Relaxed structures: In3GaTe2Se2

A uniaxial stress strained a sheet of In3GaTe2Se2 in its plane, at right angles to a shortest lattice vector. Positive strain is tensile. The atoms and the rest of the lattice relaxed, so that the only stress is the imposed one.

A sheet of In3GaTe2Se2, relaxed in PBEsol (GPAW):
8
Lattice="7.0308 0 0 0 4.071 0 0 0 18.5746" pbc="T T F"
Te 3.436 2.035 6.466
Se 6.763 0 6.799
In 2.144 0 7.912
Ga 5.698 2.035 7.879
In 5.695 2.035 10.5
In 2.14 0 10.653
Se 6.805 0 11.782
Te 3.378 2.035 12.108

A sheet of In3GaTe2Se2, -2% uniaxial strain in its plane, at right angles to a shortest lattice vector, relaxed in PBEsol (GPAW):
8
Lattice="6.8905 0 0 0 4.094 0 0 0 18.5746" pbc="T T F"
Te 3.35 2.047 6.439
Se 6.624 0 6.798
In 2.126 0 7.918
Ga 5.581 2.047 7.874
In 5.578 2.047 10.493
In 2.124 0 10.658
Se 6.656 0 11.778
Te 3.301 2.047 12.141

A sheet of In3GaTe2Se2, -1% uniaxial strain in its plane, at right angles to a shortest lattice vector, relaxed in PBEsol (GPAW):
8
Lattice="6.9609 0 0 0 4.082 0 0 0 18.5746" pbc="T T F"
Te 3.393 2.041 6.452
Se 6.694 0 6.798
In 2.135 0 7.915
Ga 5.64 2.041 7.877
In 5.637 2.041 10.497
In 2.131 0 10.655
Se 6.731 0 11.781
Te 3.34 2.041 12.124

A sheet of In3GaTe2Se2, +1% uniaxial strain in its plane, at right angles to a shortest lattice vector, relaxed in PBEsol (GPAW):
8
Lattice="7.1015 0 0 0 4.0607 0 0 0 18.5746" pbc="T T F"
Te 3.478 2.03 6.48
Se 6.833 0 6.801
In 2.155 0 7.908
Ga 5.757 2.03 7.882
In 5.754 2.03 10.504
In 2.149 0 10.65
Se 6.88 0 11.783
Te 3.417 2.03 12.091

A sheet of In3GaTe2Se2, +2% uniaxial strain in its plane, at right angles to a shortest lattice vector, relaxed in PBEsol (GPAW):
8
Lattice="7.1718 0 0 0 4.0513 0 0 0 18.5746" pbc="T T F"
Te 3.519 2.026 6.493
Se 6.902 0 6.803
In 2.166 0 7.906
Ga 5.815 2.026 7.884
In 5.813 2.026 10.507
In 2.159 0 10.648
Se 6.954 0 11.783
Te 3.455 2.026 12.075

A sheet of In3GaTe2Se2, +2% uniaxial strain in its plane, at right angles to a shortest lattice vector, other dimensions held, relaxed in PBEsol (GPAW):
8
Lattice="7.1718 0 0 0 4.0711 0 0 0 18.5746" pbc="T T F"
Te 3.517 2.036 6.499
Se 6.899 0 6.808
In 2.166 0 7.904
Ga 5.817 2.036 7.885
In 5.816 2.036 10.508
In 2.161 0 10.647
Se 6.953 0 11.778
Te 3.452 2.036 12.07
